Relaxed structures: Ga6Se5S

In a sheet of Ga6Se5S, one Se atom in 15 (site 5 of 5) was replaced by Cl or As. All runs used one cell of 36 atoms, in which the atoms and the in-plane lattice relaxed.

Cl substituting for Se (site 5 of 5) in a sheet of Ga6Se5S, 1 in 15, relaxed in r2SCAN:
36
Lattice="5.6626 -9.6728 0 5.6626 9.6728 0 0 0 17.79" pbc="T T F"
Se 7.55 -6.432 6.499
Se 5.645 -3.22 6.499
Se 0.021 -0.005 6.499
Se 3.754 -0.005 6.499
Se 7.55 -0.011 6.498
Se 5.671 3.235 6.473
Se 9.429 3.235 6.473
Se 3.792 6.452 6.499
Cl 1.888 -3.207 6.721
Ga 5.652 -5.386 7.668
Ga 7.55 -2.171 7.671
Ga 3.909 -2.092 7.742
Ga 1.888 1.081 7.677
Ga 5.669 1.063 7.654
Ga 9.431 1.063 7.654
Ga 7.55 4.123 7.728
Ga 3.785 4.286 7.668
Ga 5.528 7.581 7.742
Ga 5.658 -5.406 10.106
Ga 7.55 -2.144 10.114
Ga 1.888 1.138 10.113
Ga 5.671 1.126 10.095
Ga 9.429 1.126 10.095
Ga 7.55 4.24 10.148
Ga 3.779 4.267 10.106
Ga 3.798 -2.121 10.169
Ga 5.64 7.552 10.169
S 3.792 -6.436 11.115
S 7.55 -6.417 11.096
S 5.646 3.237 11.115
Se 5.664 -9.594 11.283
Se 5.672 -3.246 11.283
Se 7.55 0.047 11.266
Se 3.774 0.078 11.283
Se 3.766 6.427 11.283
Se 7.55 6.439 11.257

Cl substituting for Se (site 5 of 5) in a sheet of Ga6Se5S, 1 in 15, relaxed in PBEsol:
36
Lattice="5.6243 -9.6272 0 5.6243 9.6272 0 0 0 17.79" pbc="T T F"
Se 3.749 -6.406 6.451
Se 7.499 -6.403 6.488
Se 5.611 -3.21 6.483
Se 0.022 0 6.478
Se 3.728 0 6.478
Se 7.499 -0.009 6.483
Se 5.625 3.221 6.451
Se 3.763 6.418 6.483
Cl 1.875 -3.194 6.744
Ga 5.616 -5.362 7.675
Ga 7.499 -2.156 7.671
Ga 3.885 -2.073 7.74
Ga 1.875 1.075 7.681
Ga 5.63 1.066 7.65
Ga 9.368 1.066 7.65
Ga 7.499 4.092 7.728
Ga 3.758 4.266 7.675
Ga 5.489 7.554 7.74
Ga 5.621 -5.385 10.108
Ga 7.499 -2.133 10.108
Ga 1.875 1.129 10.111
Ga 5.634 1.124 10.086
Ga 9.365 1.124 10.086
Ga 3.753 4.242 10.108
Ga 7.499 4.208 10.147
Ga 3.775 -2.108 10.166
Ga 5.599 7.519 10.166
S 3.768 -6.409 11.138
S 7.499 -6.391 11.117
S 5.606 3.219 11.138
Se 5.624 -9.549 11.298
Se 5.636 -3.233 11.298
Se 7.499 0.046 11.273
Se 3.75 0.078 11.298
Se 3.738 6.395 11.298
Se 7.499 6.406 11.264

As substituting for Se (site 5 of 5) in a sheet of Ga6Se5S, 1 in 15, spin-polarized, relaxed in r2SCAN:
36
Lattice="5.6381 -9.7609 0 5.638 9.7609 0 0 0 17.79" pbc="T T F"
Se 5.624 -9.738 6.525
Se 3.771 -6.525 6.501
Se 7.517 -6.501 6.507
Se 5.665 -3.243 6.538
Se 9.37 -3.243 6.538
Se 3.773 0.023 6.525
Se 7.517 0.001 6.535
Se 5.626 3.236 6.501
As 1.879 -3.245 6.713
Ga 7.517 4.305 7.632
Ga 5.635 -5.425 7.665
Ga 7.517 -2.158 7.709
Ga 3.785 -2.146 7.663
Ga 1.879 1.092 7.67
Ga 5.64 1.095 7.684
Ga 9.395 1.095 7.684
Ga 3.762 4.336 7.665
Ga 5.612 7.615 7.663
Ga 5.639 -5.457 10.105
Ga 7.517 -2.156 10.146
Ga 3.781 -2.148 10.128
Ga 1.879 1.134 10.108
Ga 5.643 1.131 10.119
Ga 9.392 1.131 10.119
Ga 3.758 4.304 10.105
Ga 7.517 4.281 10.098
Ga 5.615 7.613 10.128
S 3.762 -6.501 11.113
S 7.517 -6.501 11.109
S 5.634 3.259 11.113
Se 7.517 6.483 11.223
Se 5.639 -9.715 11.28
Se 5.641 -3.284 11.286
Se 3.757 0.046 11.28
Se 7.517 0.042 11.294
Se 3.756 6.477 11.286

As substituting for Se (site 5 of 5) in a sheet of Ga6Se5S, 1 in 15, spin-polarized, relaxed in PBEsol:
36
Lattice="5.6049 -9.7046 0 5.6049 9.7046 0 0 0 17.79" pbc="T T F"
Se 3.75 -6.49 6.505
Se 7.473 -6.464 6.489
Se 5.636 -3.225 6.54
Se 9.311 -3.225 6.54
Se 3.753 0.026 6.527
Se 7.473 0.001 6.519
Se 11.193 0.026 6.527
Se 5.591 3.214 6.505
As 1.868 -3.226 6.627
Ga 7.473 4.311 7.626
Ga 5.607 -5.398 7.672
Ga 3.737 -2.149 7.653
Ga 7.473 -2.138 7.722
Ga 1.868 1.092 7.675
Ga 5.614 1.085 7.697
Ga 9.332 1.085 7.697
Ga 3.734 4.307 7.672
Ga 5.604 7.556 7.653
Ga 5.614 -5.431 10.106
Ga 3.769 -2.13 10.114
Ga 7.473 -2.134 10.148
Ga 1.868 1.136 10.106
Ga 5.617 1.119 10.121
Ga 9.329 1.119 10.121
Ga 7.473 4.245 10.088
Ga 3.728 4.274 10.106
Ga 5.572 7.575 10.114
S 3.743 -6.465 11.124
S 7.473 -6.464 11.14
S 5.598 3.24 11.124
Se 7.473 6.447 11.202
Se 5.607 -9.656 11.289
Se 5.61 -3.267 11.296
Se 3.734 0.049 11.289
Se 7.473 0.042 11.329
Se 3.731 6.437 11.296
